Relaxed structures: In4TeSeS2

In a sheet of In4TeSeS2, every In atom was replaced by Al or Ga. Each began in the structure of In4TeSeS2, and the atoms and the in-plane lattice relaxed within its symmetry.

A sheet of In4TeSeS2, relaxed in r2SCAN (VASP):
8
Lattice="6.9514 0 0 0 4.0403 0 0 0 18.5919" pbc="T T F"
Se 3.36 2.02 6.501
S 6.833 0 6.673
In 2.183 0 7.764
In 5.703 2.02 7.767
In 2.155 0 10.56
In 5.718 2.02 10.566
S 6.83 0 11.65
Te 3.352 2.02 12.102

A sheet of In4TeSeS2, relaxed in PBEsol (VASP):
8
Lattice="6.882 0 0 0 3.9985 0 0 0 18.5919" pbc="T T F"
Se 3.332 1.999 6.494
S 6.766 0 6.662
In 2.162 0 7.774
In 5.651 1.999 7.781
In 2.128 0 10.546
In 5.66 1.999 10.558
S 6.76 0 11.667
Te 3.315 1.999 12.1

A sheet of In4TeSeS2, relaxed in LDA (CP2K):
8
Lattice="6.8194 0 0 0 3.9659 0 0 0 18.5919" pbc="T T F"
Se 3.298 1.983 6.508
S 6.703 0 6.678
In 2.142 0 7.789
In 5.596 1.983 7.796
In 2.113 0 10.532
In 5.61 1.983 10.545
S 6.701 0 11.652
Te 3.286 1.983 12.083

A sheet of Al4TeSeS2, relaxed in r2SCAN (VASP):
8
Lattice="6.4573 0 0 0 3.7565 0 0 0 18.2082" pbc="T T F"
Se 3.124 1.878 6.562
S 6.346 0 6.707
Al 2.006 0 7.686
Al 5.321 1.878 7.687
Al 1.963 0 10.264
Al 5.351 1.878 10.268
S 6.339 0 11.238
Te 3.116 1.878 11.678

A sheet of Al4TeSeS2, relaxed in PBEsol (VASP):
8
Lattice="6.3973 0 0 0 3.7244 0 0 0 18.2082" pbc="T T F"
Se 3.097 1.862 6.53
S 6.285 0 6.669
Al 1.985 0 7.686
Al 5.276 1.862 7.69
Al 1.943 0 10.261
Al 5.303 1.862 10.271
S 6.279 0 11.281
Te 3.087 1.862 11.703

A sheet of Al4TeSeS2, relaxed in LDA (CP2K):
8
Lattice="6.3426 0 0 0 3.6971 0 0 0 18.2082" pbc="T T F"
Se 3.068 1.849 6.549
S 6.232 0 6.698
Al 1.974 0 7.703
Al 5.224 1.849 7.707
Al 1.933 0 10.25
Al 5.253 1.849 10.256
S 6.228 0 11.253
Te 3.059 1.849 11.677

A sheet of Ga4TeSeS2, relaxed in PBEsol (VASP):
8
Lattice="6.4318 0 0 0 3.741 0 0 0 18.0532" pbc="T T F"
Se 3.112 1.871 6.523
S 6.324 0 6.665
Ga 2.006 0 7.69
Ga 5.293 1.871 7.692
Ga 1.969 0 10.116
Ga 5.312 1.871 10.127
S 6.322 0 11.142
Te 3.097 1.871 11.539

A sheet of Ga4TeSeS2, relaxed in LDA (CP2K):
8
Lattice="6.3853 0 0 0 3.7174 0 0 0 18.0532" pbc="T T F"
Se 3.089 1.859 6.537
S 6.28 0 6.688
Ga 1.997 0 7.702
Ga 5.253 1.859 7.705
Ga 1.956 0 10.105
Ga 5.269 1.859 10.116
S 6.275 0 11.12
Te 3.072 1.859 11.521
